Trigonal ScGaGeO from first principles

This crystal was derived from ScAlCO (R-3m) by replacing C by Ge, then replacing Al by Ga.

Method
The geometry is from r2SCAN (VASP, 520 eV cutoff) under symmetry constraints. Values from the machine-learned potential MACE-MPA-0 follow a separate relaxation.

Computing times, on virtual CPUs of a shared Intel Xeon server
Method | k-points | One run
r2SCAN (VASP) | 10×10×10 | 3.2 min on 8 CPUs
LAK (VASP) | 10×10×10 | 7.4 min on 4 CPUs
MACE-MPA-0 | n/a | under 1 s on 1 CPU
One run is the wall time to compute the 8-atom cell from scratch, at fixed geometry with those k-points, plus any analysis of its bands, orbitals and charges, which differs between methods.

A machine-learned potential finds that this structure, once disturbed, distorts and gains at least 77 meV per atom. The density of states is a broadened average over interpolated bands, and can be 20% or more from the value at the Fermi level itself.

Structure
The crystal is trigonal, R-3m (No. 166, hexagonal axes), with a = 3.823 Å, c = 31.256 Å. Its sites are Ge 6c (0, 0, 0.3867); O 6c (0, 0, 0.1901); Ga 6c (0, 0, 0.2503); Sc 3a (0, 0, 0), 3b (0, 0, 1/2).

Properties
Formation energy (eV/atom): r2SCAN gives −1.406, MACE-MPA-0 gives −1.330
Volume per atom (Å³): r2SCAN gives 16.49, MACE-MPA-0 gives 16.73
Bulk modulus (GPa): MACE-MPA-0 gives 94
Density of states at E_F (states/eV per atom): r2SCAN gives 0.12

It has no band gap in r2SCAN, and the states at the Fermi level are mainly Sc d.

Stability
At 0 K, MACE-MPA-0 finds it unstable, with imaginary vibration in a supercell of 32 atoms (down to 65i cm⁻¹).